Computed properties of TaNbS4 (R3m)

TaNbS4 was derived from TaS2 (R3m) by making a 1 + 1 superlattice of Ta and Nb (0001) planes.

How was it computed?
We optimised the atoms and lattice with plane-wave r2SCAN+D3(BJ) in our DFT code, keeping the symmetry. We then ran the hybrid HISS (our DFT code) on the result. For comparison we relaxed it with the hybrid HSE06+D3(BJ) (our DFT code) and rVV10 (VASP).

Computing times, on virtual CPUs of a shared AMD EPYC server
Method | k-points | One run
r2SCAN+D3(BJ) (our DFT code) | 11×11×11 | 1.8 min on 1 CPU
r2SCAN+D3(BJ) (VASP) | 11×11×11 | not given
rVV10 (VASP) | 11×11×11 | not given
r2SCAN+rVV10 (VASP) | 11×11×11 | not given
HISS (our DFT code) | 10×10×10 | 71 s on 12 CPUs
HSE06+D3(BJ) (our DFT code) | 10×10×10 | 97 s on 8 CPUs
PBEsol+DMFT (w2dynamics) | 12×12×12 | not given
One run is the wall time to compute the 6-atom cell from scratch, at fixed geometry with those k-points, plus any analysis of its bands, orbitals and charges, which differs between methods. DMFT's k-points and times are for primitive cells, which can have fewer atoms, and one run covers its bands and all the iterations of its loop.

The formation energy's elemental references include the S8 molecule. HSE06+D3(BJ) (our DFT code): In tests on layered crystals, this functional made a layer's own lattice about 1% too small, and put the layers about 3% too close. HSE06+D3(BJ) tends to make a metal's bands too wide and its moments too large, so a GGA is often nearer to measurement. HISS tends to make a metal's bands too wide and its moments too large, so a GGA is often nearer to measurement. HISS is a doubly range-separated hybrid on PBE, with exact exchange only at middle range. The density of states is a broadened average over interpolated bands, and can be 20% or more from the value at the Fermi level itself.

Where are the atoms?
The crystal is trigonal (R3m). Its primitive cell in extended XYZ format, in Å:
6
Lattice="3.3428 0 0 -1.6714 2.8949 0 0 -1.9299 11.9236" pbc="T T T"
S 0 0 10.386
S 0 1.93 4.399
S 1.671 -0.965 7.482
S 1.671 0.965 1.535
Nb 1.671 0.965 11.923
Ta 0 0 5.938

What does the calculation predict?
Property | r2SCAN+D3(BJ) | HSE06+D3(BJ) | rVV10 | HISS
Formation energy (eV/atom) | −1.272 | −1.259 | −1.145 | n/a
Volume per atom (Å³) | 19.23 | 17.82 | 19.82 | n/a
Bulk modulus (GPa) | n/a | 65 | n/a | n/a
Density of states within 0.4 eV of E_F (states/eV per atom) | 0.54 | 0.43 | 0.58 | 0.45
Shear modulus (GPa) | n/a | 49 | n/a | n/a

It has no band gap in r2SCAN+D3(BJ), and the states at the Fermi level are mainly Ta d, Nb d and S p. It has none in HISS or HSE06+D3(BJ) either. Dynamical mean-field theory (PBEsol+DMFT in w2dynamics; U = 3 eV and J = 0.48 eV on Nb d; a static U of 3 eV on S p) describes the paramagnet at 600 K. Such results depend on U and J, and some true Mott insulators stay metals. The paramagnet is a Fermi liquid. It has a mass enhancement of 1.0 and no large unscreened d moment.